Relaxed structures from a DFT study of interstitial Au in HfO2 (Pca21)

They can include metastable forms and reference structures, such as a clean host or a free molecule. Learned potentials proposed many of the starting structures, and made any amorphous part.

A periodic cell (AuHf64O128, charge -2, atomic moments summing to 0.7 μB), relaxed in r2SCAN:
193
Lattice="0 10.0601 10.1175 0 10.0601 -10.1175 -10.4923 10.0601 0" pbc="T T T"
O -1.171 10.178 -8.94
O -3.818 14.882 -8.863
O -9.062 19.942 -8.861
O -6.439 15.269 -8.849
O -1.875 12.863 -8.379
O -7.155 17.955 -8.273
Hf -2.778 11.116 -7.886
Hf -0.145 8.876 -7.588
Hf -5.395 13.884 -7.592
Hf -8.02 16.26 -7.582
O -1.292 10.269 -6.414
O -4.071 14.947 -6.341
O -6.662 15.293 -6.312
O -9.23 19.898 -6.335
O -6.124 12.856 -5.965
O -3.408 17.417 -5.925
O -0.711 7.884 -5.798
O -8.579 17.252 -5.768
O -8.57 22.269 -5.76
O -0.702 12.945 -5.704
O -5.949 17.954 -5.736
Au -3.067 11.739 -5.418
Hf -2.474 8.882 -5.085
Hf -7.719 13.979 -5.091
Hf -10.337 16.271 -5.058
Hf -7.689 18.942 -5.058
Hf -10.306 21.276 -5.083
Hf -5.067 16.268 -4.966
Hf -2.481 14.114 -4.793
Hf -5.396 11.707 -4.463
O -4.549 13.655 -4.07
O -3.349 15.685 -4.03
O -1.212 5.224 -3.796
O -3.964 9.748 -3.785
O -1.211 10.209 -3.82
O -9.098 14.878 -3.778
O -9.098 19.927 -3.805
O -3.842 19.948 -3.842
O -6.481 20.336 -3.806
O -8.996 24.974 -3.777
O -6.599 10.208 -3.732
O -1.005 15.23 -3.716
O -6.537 15.334 -3.731
O -7.059 12.78 -3.394
O -9.808 17.251 -3.251
O -1.921 18.041 -3.272
O -7.172 22.966 -3.25
O -1.929 7.877 -3.229
O -7.229 17.993 -3.214
O -9.819 22.267 -3.244
O -4.631 17.323 -3.102
O -1.993 13.051 -2.946
Hf -0.179 3.864 -2.531
Hf -2.798 6.197 -2.529
Hf -5.411 8.865 -2.529
Hf -0.185 8.888 -2.528
Hf -8.098 11.165 -2.51
Hf -2.834 11.199 -2.494
Hf -8.068 16.285 -2.514
Hf -5.457 18.986 -2.524
Hf -8.058 21.287 -2.54
O -4.818 11.857 -2.423
Hf -0.119 13.875 -2.447
Hf -2.675 16.433 -2.373
Hf -5.49 13.904 -2.343
O -1.411 5.209 -1.261
O -1.383 10.25 -1.279
O -4.021 14.931 -1.343
O -9.276 19.921 -1.261
O -4.032 19.943 -1.341
O -6.682 20.326 -1.256
O -3.967 9.737 -1.228
O -6.675 10.217 -1.237
O -9.304 14.906 -1.245
O -6.709 15.282 -1.214
O -1.374 15.293 -1.207
O -9.26 24.979 -1.243
O -0.748 17.889 -0.814
O -8.582 22.308 -0.752
O -0.693 2.852 -0.741
O -3.296 7.146 -0.696
O -5.953 7.859 -0.703
O -0.701 7.881 -0.719
O -8.56 12.242 -0.727
O -8.589 17.261 -0.689
O -5.967 17.969 -0.68
O -3.309 22.266 -0.722
O -5.952 22.978 -0.748
O -8.579 27.335 -0.705
O -0.64 12.949 -0.598
O -3.369 17.281 -0.615
O -3.225 12.153 -0.522
O -5.99 12.99 -0.488
Hf -5.043 11.225 -0.081
Hf -5.102 21.279 -0.053
Hf -2.447 3.85 -0.006
Hf -5.053 6.184 -0.009
Hf -7.665 8.871 0.035
Hf -2.444 8.868 0.004
Hf -10.298 11.263 -0.003
Hf -2.422 13.904 0.015
Hf -10.34 16.262 0.031
Hf -5.105 16.284 0.033
Hf -7.702 18.943 0.031
Hf -2.422 18.944 -0.047
Hf -10.3 21.278 0.025
Hf -7.683 23.972 -0.005
Hf -10.306 26.316 0.013
Hf -7.749 13.931 0.085
O -3.889 19.862 1.105
O -3.833 14.907 1.228
O -1.218 5.198 1.291
O -3.832 9.863 1.265
O -6.424 10.25 1.266
O -1.206 10.246 1.255
O -9.111 14.917 1.303
O -6.477 15.291 1.289
O -1.198 15.286 1.285
O -9.063 19.948 1.283
O -6.447 20.319 1.269
O -9.064 24.96 1.272
O -4.507 22.272 1.73
O -7.159 22.962 1.738
O -4.548 7.203 1.757
O -1.904 7.878 1.812
O -9.791 12.233 1.82
O -4.567 12.224 1.834
O -9.792 17.274 1.824
O -7.175 17.937 1.817
O -1.901 17.938 1.778
O -9.779 22.285 1.837
O -9.766 27.319 1.806
O -7.22 12.954 1.905
O -1.921 12.956 1.864
O -4.567 17.23 1.868
Hf -5.377 8.878 2.543
Hf -0.178 8.892 2.542
Hf -8.016 11.218 2.541
Hf -2.822 11.255 2.499
Hf -5.423 13.906 2.524
Hf -0.167 13.91 2.531
Hf -8.044 16.269 2.547
Hf -2.801 16.27 2.531
Hf -0.223 3.839 2.597
Hf -2.825 6.204 2.552
Hf -5.414 18.968 2.581
Hf -7.996 21.307 2.569
O -3.783 19.669 3.574
O -1.422 5.27 3.845
O -4.046 9.935 3.767
O -6.643 10.248 3.793
O -1.425 10.269 3.765
O -9.285 14.886 3.813
O -4.036 14.879 3.77
O -6.66 15.285 3.803
O -1.403 15.284 3.792
O -9.3 19.945 3.802
O -6.696 20.235 3.791
O -9.279 24.968 3.798
O -3.32 12.242 4.347
O -8.574 17.258 4.334
O -8.607 22.319 4.348
O -0.703 7.908 4.365
O -5.942 12.932 4.351
O -0.7 12.938 4.353
O -3.286 17.173 4.416
O -5.937 17.929 4.366
Hf -2.47 8.921 5.009
Hf -2.451 13.925 5.048
Hf -7.692 18.933 5.05
Hf -10.327 21.31 5.042
Hf -5.076 11.246 5.051
Hf -7.693 13.919 5.059
Hf -5.064 16.244 5.065
Hf -10.302 16.262 5.072
O -1.22 10.303 6.296
O -3.826 14.875 6.313
O -6.432 15.256 6.319
O -9.126 19.91 6.316
O -4.541 12.228 6.871
O -1.913 12.932 6.87
O -4.567 17.194 6.926
O -9.774 17.28 6.872
O -7.15 17.918 6.855
O -9.763 22.293 6.885
Hf -0.169 8.917 7.541
Hf -2.792 11.234 7.556
Hf -5.415 13.913 7.577
Hf -8.024 16.268 7.596
O -1.397 10.253 8.813
O -4.028 14.863 8.842
O -6.65 15.277 8.847
O -9.294 19.931 8.852

A periodic cell (AuHf64O128, atomic moments summing to 0.9 μB), relaxed in r2SCAN:
193
Lattice="0 10.0601 10.1175 0 10.0601 -10.1175 -10.4923 10.0601 0" pbc="T T T"
O -3.831 14.9 -8.861
O -6.444 15.272 -8.872
O -1.208 10.256 -8.838
O -9.092 19.872 -8.75
O -1.933 12.937 -8.29
O -7.164 17.899 -8.277
Hf -0.184 8.87 -7.568
Hf -2.798 11.233 -7.58
Hf -5.411 13.916 -7.602
Hf -8.046 16.244 -7.59
O -1.464 10.235 -6.29
O -4.035 14.911 -6.336
O -6.655 15.28 -6.348
O -9.409 19.948 -6.184
O -0.729 7.865 -5.774
O -3.328 12.238 -5.784
O -5.941 12.923 -5.794
O -0.702 12.929 -5.774
O -8.583 17.268 -5.766
O -3.339 17.283 -5.802
O -5.972 17.952 -5.739
O -8.657 22.219 -5.337
Hf -2.478 8.853 -5.052
Hf -5.076 11.231 -5.075
Hf -7.693 13.913 -5.083
Hf -2.453 13.921 -5.067
Hf -10.335 16.247 -5.072
Hf -5.069 16.263 -5.064
Hf -7.714 18.944 -5.022
Hf -10.46 21.319 -4.891
O -1.194 5.195 -3.797
O -3.849 9.866 -3.81
O -6.464 10.256 -3.83
O -9.074 14.899 -3.824
O -3.826 14.912 -3.813
O -6.465 15.296 -3.841
O -1.217 15.279 -3.798
O -3.814 19.924 -3.786
O -6.452 20.314 -3.802
O -9.077 24.94 -3.814
O -1.268 10.197 -3.742
O -9.105 19.906 -3.731
O -4.516 12.231 -3.268
O -7.142 12.923 -3.3
O -1.896 12.888 -3.29
O -9.791 17.272 -3.272
O -4.532 17.268 -3.252
O -1.909 7.86 -3.241
O -7.156 17.984 -3.243
O -1.898 17.956 -3.234
O -7.189 23 -3.172
O -9.883 22.221 -3.052
Hf -8.032 11.234 -2.593
Hf -5.394 13.92 -2.581
Hf -8.059 16.317 -2.613
Hf -0.17 3.818 -2.535
Hf -2.795 6.19 -2.52
Hf -5.445 8.877 -2.544
Hf -0.16 8.883 -2.503
Hf -2.788 11.215 -2.546
Hf -0.164 13.936 -2.504
Hf -2.787 16.27 -2.533
Hf -5.398 18.957 -2.514
Hf -8.048 21.301 -2.513
O -6.611 15.399 -1.361
O -1.415 5.205 -1.265
O -3.996 9.828 -1.287
O -6.658 10.241 -1.327
O -4.012 14.91 -1.289
O -9.315 15.004 -1.344
O -1.396 15.295 -1.273
O -4.01 19.92 -1.26
O -6.648 20.308 -1.276
O -9.266 24.966 -1.273
O -1.397 10.259 -1.25
O -9.268 19.908 -1.23
O -8.689 12.447 -0.963
O -5.968 7.839 -0.785
O -5.89 12.976 -0.82
O -0.707 2.849 -0.695
O -3.307 7.188 -0.707
O -0.689 7.894 -0.72
O -3.266 12.243 -0.746
O -0.683 12.956 -0.676
O -8.552 17.253 -0.724
O -3.312 17.258 -0.713
O -5.918 17.965 -0.701
O -0.686 17.957 -0.707
O -8.541 22.27 -0.674
O -3.3 22.271 -0.689
O -5.924 22.979 -0.704
O -8.566 27.324 -0.717
Hf -7.763 14.2 -0.212
Hf -2.461 3.852 0.001
Hf -5.074 6.191 -0.028
Hf -7.673 8.862 0.049
Hf -2.419 8.88 0.011
Hf -10.321 11.226 0.046
Hf -4.899 11.215 -0.03
Hf -2.433 13.948 0.001
Hf -10.342 16.293 0.001
Hf -5.042 16.263 0.005
Hf -7.681 18.941 0.003
Hf -2.44 18.945 0.011
Hf -10.302 21.301 0
Hf -5.063 21.291 0.001
Hf -7.674 23.969 -0.005
Hf -10.299 26.329 0.004
Au -7.299 11.86 0.737
O -6.158 9.929 1.096
O -9.088 14.896 1.203
O -6.481 15.153 1.22
O -9.072 24.951 1.248
O -1.218 5.236 1.258
O -3.679 9.945 1.256
O -1.134 10.237 1.278
O -3.823 14.915 1.253
O -1.205 15.282 1.257
O -9.042 19.922 1.277
O -3.822 19.924 1.266
O -6.437 20.293 1.255
O -4.518 7.208 1.781
O -1.89 7.877 1.809
O -1.928 12.927 1.806
O -4.542 17.248 1.808
O -9.772 17.25 1.801
O -7.147 17.905 1.808
O -1.918 17.949 1.81
O -9.784 22.288 1.821
O -4.542 22.283 1.812
O -7.156 22.98 1.811
O -9.805 27.296 1.832
O -9.846 12.235 1.884
O -4.582 12.244 1.852
Hf -0.202 3.896 2.532
Hf -2.794 6.203 2.517
Hf -0.14 8.877 2.535
Hf -0.166 13.91 2.519
Hf -8.035 16.234 2.535
Hf -2.791 16.252 2.521
Hf -5.414 18.94 2.53
Hf -8.031 21.295 2.522
Hf -5.373 8.826 2.584
Hf -2.746 11.249 2.566
Hf -5.436 13.908 2.648
O -7.373 13.194 2.914
Hf -8.275 11.329 2.97
O -1.42 5.223 3.789
O -4.027 9.876 3.798
O -1.399 10.231 3.799
O -6.698 10.261 3.767
O -9.293 14.924 3.776
O -4.009 14.893 3.786
O -1.41 15.273 3.787
O -6.571 15.431 3.81
O -9.273 19.925 3.795
O -4.05 19.937 3.783
O -6.661 20.312 3.769
O -9.288 24.957 3.779
O -0.7 7.878 4.348
O -0.706 12.908 4.317
O -8.573 17.264 4.324
O -3.336 17.253 4.319
O -8.567 22.285 4.327
O -3.281 12.208 4.376
O -5.922 17.996 4.367
O -5.75 13.039 4.664
Hf -7.628 13.922 5.014
Hf -7.686 18.942 5.042
Hf -10.318 21.288 5.039
Hf -2.429 8.88 5.069
Hf -5.029 11.232 5.12
Hf -2.442 13.919 5.064
Hf -10.308 16.26 5.074
Hf -5.066 16.28 5.069
O -1.191 10.244 6.333
O -3.827 14.897 6.317
O -6.468 15.288 6.318
O -9.076 19.913 6.328
O -7.164 17.938 6.838
O -9.788 22.292 6.795
O -1.911 12.913 6.881
O -9.779 17.254 6.879
O -4.528 17.261 6.875
O -4.52 12.18 6.956
Hf -0.144 8.89 7.609
Hf -2.769 11.223 7.614
Hf -5.429 13.895 7.565
Hf -8.026 16.247 7.579
O -4.04 14.886 8.841
O -6.65 15.262 8.837
O -1.381 10.252 8.876
O -9.258 19.993 8.892

A periodic cell (AuHf64O128, charge +2, atomic moments summing to 0.9 μB), relaxed in r2SCAN:
193
Lattice="0 10.0601 10.1175 0 10.0601 -10.1175 -10.4923 10.0601 0" pbc="T T T"
O -1.226 10.236 -8.822
O -3.824 14.904 -8.846
O -6.444 15.272 -8.848
O -9.093 19.848 -8.737
O -1.922 12.911 -8.312
O -7.138 17.886 -8.274
Hf -0.195 8.847 -7.557
Hf -2.809 11.236 -7.559
Hf -5.416 13.908 -7.576
Hf -8.05 16.216 -7.561
O -1.459 10.233 -6.29
O -4.036 14.907 -6.319
O -6.659 15.272 -6.309
O -9.387 19.962 -6.217
O -0.727 7.863 -5.765
O -3.342 12.233 -5.763
O -5.95 12.915 -5.766
O -0.731 12.915 -5.789
O -8.589 17.272 -5.779
O -3.349 17.282 -5.793
O -5.961 17.942 -5.742
O -8.655 22.324 -5.633
Hf -2.458 13.917 -5.051
Hf -2.473 8.861 -5.042
Hf -5.078 11.229 -5.05
Hf -7.69 13.904 -5.038
Hf -5.075 16.247 -5.039
Hf -10.324 16.253 -5.05
Hf -7.716 18.935 -5.023
Hf -10.423 21.318 -4.947
O -1.201 5.213 -3.785
O -3.849 9.856 -3.791
O -6.473 10.243 -3.802
O -1.241 10.22 -3.758
O -9.078 14.9 -3.787
O -3.837 14.896 -3.792
O -6.458 15.274 -3.789
O -1.221 15.273 -3.786
O -9.089 19.935 -3.756
O -3.835 19.931 -3.786
O -6.459 20.312 -3.822
O -9.083 24.957 -3.788
O -1.891 12.887 -3.279
O -9.78 17.272 -3.256
O -1.91 7.877 -3.233
O -4.524 12.221 -3.228
O -7.144 12.904 -3.235
O -4.535 17.263 -3.243
O -7.159 17.965 -3.245
O -1.915 17.952 -3.231
O -9.816 22.275 -3.17
O -7.166 22.982 -3.242
Hf -8.093 11.208 -2.65
Hf -2.768 11.204 -2.559
Hf -8.05 16.296 -2.553
Hf -0.175 3.859 -2.522
Hf -2.788 6.204 -2.513
Hf -5.428 8.857 -2.52
Hf -0.156 8.884 -2.503
Hf -5.39 13.91 -2.527
Hf -0.167 13.922 -2.5
Hf -2.797 16.262 -2.531
Hf -5.407 18.962 -2.525
Hf -8.039 21.297 -2.508
O -6.809 10.137 -1.35
O -1.405 5.214 -1.257
O -4.018 9.865 -1.259
O -4.003 14.918 -1.267
O -9.276 14.955 -1.269
O -1.392 15.308 -1.262
O -6.627 15.357 -1.288
O -4.042 19.935 -1.259
O -6.651 20.312 -1.277
O -9.271 24.959 -1.261
O -1.4 10.255 -1.246
O -9.274 19.928 -1.241
O -5.974 7.827 -0.752
O -3.197 12.277 -0.766
O -8.656 12.455 -0.826
O -0.715 2.846 -0.723
O -3.32 7.202 -0.715
O -0.682 7.889 -0.717
O -5.836 13.006 -0.676
O -0.665 12.958 -0.685
O -8.558 17.266 -0.711
O -3.312 17.265 -0.719
O -5.929 17.968 -0.707
O -0.695 17.961 -0.69
O -8.548 22.284 -0.697
O -3.331 22.301 -0.721
O -5.942 22.978 -0.713
O -8.6 27.297 -0.747
Hf -2.459 3.855 0.009
Hf -5.06 6.178 0.001
Hf -2.402 8.863 0.021
Hf -10.431 11.216 0.038
Hf -2.402 13.981 0.015
Hf -7.697 14.175 -0.031
Hf -10.327 16.286 0.018
Hf -5.035 16.299 0.001
Hf -2.467 18.942 0.021
Hf -7.685 18.958 0.006
Hf -10.299 21.304 0.019
Hf -5.069 21.296 0.01
Hf -7.688 23.97 0.01
Hf -10.33 26.311 0.009
Hf -7.703 8.701 0.086
Hf -4.728 11.302 0.05
Au -7.347 11.433 0.327
O -6.131 10.012 1.111
O -1.204 5.217 1.27
O -3.631 9.959 1.285
O -1.117 10.24 1.296
O -9.072 14.935 1.268
O -3.822 14.91 1.274
O -6.448 15.293 1.263
O -1.205 15.288 1.275
O -9.037 19.938 1.278
O -3.827 19.936 1.275
O -6.439 20.312 1.264
O -9.079 24.951 1.266
O -4.506 7.22 1.783
O -1.883 7.868 1.81
O -9.834 12.232 1.831
O -4.493 12.261 1.846
O -1.898 12.926 1.8
O -9.773 17.268 1.815
O -4.526 17.269 1.81
O -1.917 17.937 1.824
O -7.156 17.95 1.821
O -9.768 22.295 1.835
O -4.539 22.294 1.819
O -7.156 22.982 1.825
O -9.776 27.304 1.81
O -7.238 12.939 1.91
Hf -0.199 3.878 2.548
Hf -2.786 6.203 2.536
Hf -0.141 8.881 2.547
Hf -0.161 13.909 2.537
Hf -2.791 16.263 2.55
Hf -5.414 18.954 2.528
Hf -8.027 21.296 2.541
Hf -5.363 8.82 2.617
Hf -2.702 11.264 2.606
Hf -5.393 13.945 2.553
Hf -8.043 16.297 2.564
Hf -8.256 11.259 2.815
O -6.718 10.218 3.729
O -1.418 5.218 3.801
O -4.039 9.891 3.806
O -1.401 10.226 3.83
O -9.283 14.897 3.8
O -4.04 14.894 3.805
O -6.646 15.284 3.79
O -1.412 15.268 3.803
O -9.274 19.928 3.8
O -4.054 19.928 3.803
O -6.653 20.303 3.794
O -9.282 24.949 3.806
O -5.982 12.9 4.324
O -0.725 12.89 4.316
O -3.339 17.249 4.344
O -5.955 17.938 4.331
O -0.71 7.875 4.357
O -3.326 12.24 4.38
O -8.583 17.255 4.35
O -8.569 22.274 4.375
Hf -7.684 18.933 5.048
Hf -2.446 8.871 5.092
Hf -5.072 11.244 5.072
Hf -2.445 13.923 5.085
Hf -7.677 13.96 5.089
Hf -10.332 16.263 5.082
Hf -5.072 16.269 5.072
Hf -10.333 21.282 5.052
O -3.83 14.908 6.33
O -6.457 15.271 6.32
O -9.098 19.896 6.311
O -1.208 10.253 6.352
O -7.155 17.924 6.84
O -9.798 22.3 6.839
O -4.543 12.231 6.869
O -1.912 12.924 6.882
O -9.792 17.258 6.888
O -4.537 17.262 6.87
Hf -0.178 8.883 7.622
Hf -2.8 11.236 7.597
Hf -5.418 13.907 7.605
Hf -8.038 16.246 7.578
O -6.66 15.267 8.849
O -1.455 10.249 8.886
O -4.031 14.896 8.856
O -9.355 20.04 8.873

A periodic cell (AuHf64O128, charge +4, atomic moments summing to 0.9 μB), relaxed in r2SCAN:
193
Lattice="0 10.0601 10.1175 0 10.0601 -10.1175 -10.4923 10.0601 0" pbc="T T T"
O -1.142 10.179 -8.801
O -3.821 14.903 -8.848
O -6.441 15.279 -8.844
O -1.909 12.878 -8.34
O -7.093 17.885 -8.262
Hf -5.416 13.902 -7.575
Hf -8.036 16.206 -7.557
Hf -0.239 8.798 -7.493
Hf -2.81 11.237 -7.545
O -1.48 10.212 -6.272
O -4.037 14.903 -6.318
O -6.663 15.273 -6.309
O -9.392 19.978 -6.291
O -0.752 7.839 -5.766
O -3.359 12.225 -5.763
O -5.958 12.915 -5.758
O -0.755 12.897 -5.8
O -8.619 17.286 -5.814
O -3.364 17.287 -5.807
O -5.965 17.932 -5.748
O -8.685 22.335 -5.593
Hf -2.464 13.91 -5.053
Hf -2.508 8.851 -5.027
Hf -5.092 11.224 -5.044
Hf -7.695 13.897 -5.041
Hf -10.323 16.233 -5.037
Hf -5.074 16.241 -5.044
Hf -7.726 18.923 -5.025
Hf -10.446 21.308 -4.952
O -1.21 5.215 -3.785
O -3.868 9.848 -3.78
O -6.487 10.24 -3.757
O -1.257 10.208 -3.758
O -9.082 14.902 -3.788
O -3.853 14.883 -3.788
O -6.463 15.269 -3.798
O -1.238 15.264 -3.784
O -9.108 19.923 -3.792
O -3.851 19.925 -3.787
O -6.474 20.306 -3.831
O -9.1 24.943 -3.787
O -1.891 12.874 -3.293
O -9.777 17.267 -3.259
O -7.163 17.955 -3.26
O -7.161 22.974 -3.254
O -1.916 7.87 -3.231
O -4.53 12.219 -3.226
O -7.148 12.908 -3.219
O -4.541 17.252 -3.246
O -1.93 17.942 -3.235
O -9.829 22.252 -3.164
Hf -8.137 11.205 -2.695
Hf -2.765 11.2 -2.567
Hf -5.387 13.925 -2.578
Hf -8.047 16.298 -2.552
Hf -0.192 3.867 -2.53
Hf -2.786 6.196 -2.509
Hf -5.415 8.833 -2.519
Hf -0.159 8.882 -2.509
Hf -0.17 13.904 -2.501
Hf -2.805 16.263 -2.531
Hf -5.411 18.96 -2.528
Hf -8.043 21.287 -2.518
O -1.404 5.212 -1.257
O -4.025 9.865 -1.25
O -6.923 10.158 -1.287
O -9.277 14.931 -1.266
O -4.034 14.878 -1.253
O -6.611 15.323 -1.297
O -1.397 15.307 -1.265
O -9.268 19.913 -1.256
O -4.048 19.924 -1.254
O -6.652 20.305 -1.281
O -9.273 24.948 -1.265
O -1.401 10.25 -1.243
O -1.484 20.314 -1.209
O -3.171 12.304 -0.793
O -8.576 12.425 -0.777
O -8.612 27.281 -0.792
O -0.681 2.854 -0.73
O -3.322 7.205 -0.723
O -5.973 7.844 -0.741
O -0.671 7.879 -0.725
O -0.655 12.96 -0.679
O -8.547 17.237 -0.706
O -3.315 17.245 -0.716
O -5.933 17.951 -0.72
O -0.706 17.952 -0.708
O -8.542 22.28 -0.71
O -3.333 22.305 -0.73
O -5.943 22.979 -0.706
O -5.848 12.931 -0.616
Hf -2.458 3.851 0.008
Hf -5.048 6.167 0.004
Hf -2.371 8.84 0.027
Hf -10.447 11.229 0.048
Hf -2.381 13.993 0.02
Hf -7.723 14.217 -0.028
Hf -10.331 16.284 0.024
Hf -5.035 16.301 0.005
Hf -2.465 18.931 0.023
Hf -7.68 18.951 0.003
Hf -10.287 21.296 0.017
Hf -5.065 21.293 0.013
Hf -7.691 23.964 0.012
Hf -10.331 26.306 -0.017
Hf -7.703 8.597 0.114
Hf -4.591 11.29 0.108
Au -7.255 11.392 0.24
O -6.059 10.064 1.088
O -1.201 5.204 1.27
O -8.839 10 1.259
O -3.557 9.978 1.308
O -1.079 10.231 1.308
O -9.065 14.939 1.284
O -3.809 14.91 1.281
O -6.446 15.25 1.27
O -1.183 15.306 1.283
O -9.014 19.94 1.271
O -3.796 19.941 1.283
O -6.423 20.3 1.268
O -9.08 24.989 1.269
O -7.237 12.809 1.694
O -9.685 27.447 1.699
O -4.488 7.233 1.772
O -1.864 7.85 1.798
O -1.881 12.931 1.789
O -9.764 17.266 1.81
O -4.526 17.262 1.81
O -7.145 17.937 1.815
O -1.915 17.914 1.832
O -9.749 22.303 1.826
O -4.536 22.291 1.824
O -7.157 22.987 1.828
O -9.816 12.246 1.857
O -4.45 12.28 1.877
Hf -2.78 6.197 2.537
Hf -0.154 13.902 2.534
Hf -5.41 18.948 2.535
Hf -8.02 21.291 2.541
Hf -0.205 3.87 2.556
Hf -5.346 8.807 2.647
Hf -0.13 8.872 2.551
Hf -5.36 13.958 2.558
Hf -8.044 16.31 2.58
Hf -2.791 16.253 2.559
Hf -2.659 11.29 2.655
Hf -8.214 11.323 2.875
O -6.724 10.186 3.718
O -1.424 5.211 3.804
O -4.04 9.903 3.812
O -1.395 10.21 3.847
O -9.283 14.887 3.805
O -4.045 14.877 3.809
O -6.641 15.264 3.789
O -1.411 15.258 3.81
O -9.272 19.926 3.791
O -4.065 19.92 3.815
O -6.656 20.3 3.813
O -9.28 24.952 3.803
O -6.07 12.833 4.212
O -0.747 12.866 4.294
O -3.349 17.235 4.346
O -5.965 17.927 4.334
O -0.718 7.865 4.357
O -3.348 12.25 4.398
O -8.589 17.248 4.356
O -8.577 22.268 4.387
Hf -10.344 21.269 5.043
Hf -2.452 8.86 5.1
Hf -5.083 11.241 5.075
Hf -2.447 13.922 5.101
Hf -7.688 13.972 5.107
Hf -10.348 16.256 5.086
Hf -5.077 16.265 5.072
Hf -7.688 18.923 5.05
O -3.838 14.911 6.332
O -6.462 15.266 6.319
O -9.118 19.884 6.288
O -1.221 10.255 6.363
O -9.804 22.311 6.836
O -4.554 12.233 6.855
O -1.916 12.923 6.886
O -9.798 17.253 6.881
O -4.539 17.269 6.864
O -7.154 17.927 6.857
Hf -0.192 8.879 7.62
Hf -2.811 11.228 7.599
Hf -5.418 13.901 7.62
Hf -8.047 16.23 7.562
O -9.419 20.088 8.834
O -4.028 14.896 8.858
O -6.661 15.271 8.851

A periodic cell (AuHf32O64, charge +3), relaxed in r2SCAN:
97
Lattice="10.4923 0 0 5.2462 -10.0601 0 5.2462 0 -10.1175" pbc="T T T"
Hf 8.049 -1.184 -10.088
Hf 13.229 -1.159 -10.109
O 17.135 -5.191 -8.883
O 11.847 -5.135 -8.904
O 9.229 -4.798 -8.874
O 14.499 -4.67 -8.899
O 6.402 -0.245 -8.907
O 14.593 -9.892 -8.833
O 19.714 -9.816 -8.834
O 11.887 -0.123 -8.84
O 11.143 -7.599 -8.695
O 8.474 -7.17 -8.292
O 13.708 -6.848 -8.27
O 5.929 -2.901 -8.269
O 11.182 -2.873 -8.331
O 8.545 -2.117 -8.273
O 13.72 -2.145 -8.281
O 16.169 -7.889 -8.204
Hf 15.626 -5.897 -7.664
Hf 10.242 -6.098 -7.608
Hf 12.909 -3.892 -7.607
Hf 7.71 -3.81 -7.565
Hf 4.917 -1.302 -7.589
Au 11.745 -8.978 -7.452
Hf 18.207 -8.907 -7.539
Hf 10.369 -1.286 -7.528
Hf 14.308 -8.463 -7.423
O 11.705 -5.254 -6.351
O 9.067 -9.901 -6.293
O 6.474 -5.207 -6.323
O 9.078 -4.854 -6.325
O 14.353 -4.85 -6.338
O 11.725 -0.227 -6.296
O 14.431 -9.976 -6.165
O 6.428 -0.411 -6.193
O 15.031 -7.308 -5.906
O 12.392 -7.943 -5.843
O 9.807 -7.252 -5.838
O 12.388 -2.9 -5.783
O 9.786 -2.256 -5.773
O 4.5 -2.229 -5.774
O 7.161 -7.916 -5.735
O 7.184 -2.903 -5.724
Hf 8.058 -6.234 -5.055
Hf 13.272 -6.165 -5.067
Hf 5.44 -3.861 -5.027
Hf 10.665 -3.908 -5.034
Hf 8.078 -1.244 -4.971
Hf 13.277 -1.241 -5.038
Hf 16.016 -8.972 -4.897
Hf 10.575 -8.896 -4.873
O 6.655 -5.263 -3.805
O 11.914 -5.257 -3.807
O 9.281 -4.888 -3.794
O 14.508 -4.881 -3.833
O 6.687 -0.179 -3.76
O 11.943 -0.226 -3.757
O 9.288 -9.945 -3.741
O 14.572 -9.93 -3.711
O 13.845 -7.268 -3.392
O 8.636 -7.279 -3.307
O 5.977 -7.908 -3.205
O 11.213 -7.893 -3.204
O 5.952 -2.888 -3.245
O 11.194 -2.903 -3.233
O 3.342 -2.216 -3.239
O 8.592 -2.221 -3.208
Hf 5.059 -6.208 -2.556
Hf 7.728 -8.904 -2.49
Hf 12.981 -8.896 -2.525
Hf 10.305 -6.203 -2.495
Hf 7.691 -3.897 -2.528
Hf 12.943 -3.872 -2.53
Hf 5.084 -1.233 -2.491
Hf 10.335 -1.24 -2.476
O 14.301 -9.896 -1.251
O 6.431 -5.234 -1.294
O 11.707 -5.222 -1.276
O 9.066 -4.856 -1.28
O 3.838 -4.839 -1.291
O 1.224 -0.212 -1.26
O 6.466 -0.212 -1.268
O 9.097 -9.87 -1.226
O 7.142 -7.89 -0.785
O 4.439 -7.228 -0.836
O 12.375 -7.884 -0.705
O 9.742 -7.205 -0.689
O 7.133 -2.853 -0.742
O 1.914 -2.838 -0.717
O 4.509 -2.154 -0.69
O 9.765 -2.148 -0.663
Hf 5.329 -8.905 -0.148
Hf 10.68 -8.915 -0.085
Hf 7.952 -6.19 -0.04
Hf 13.27 -6.192 -0.02
Hf 5.409 -3.864 -0.037
Hf 10.664 -3.831 -0.045
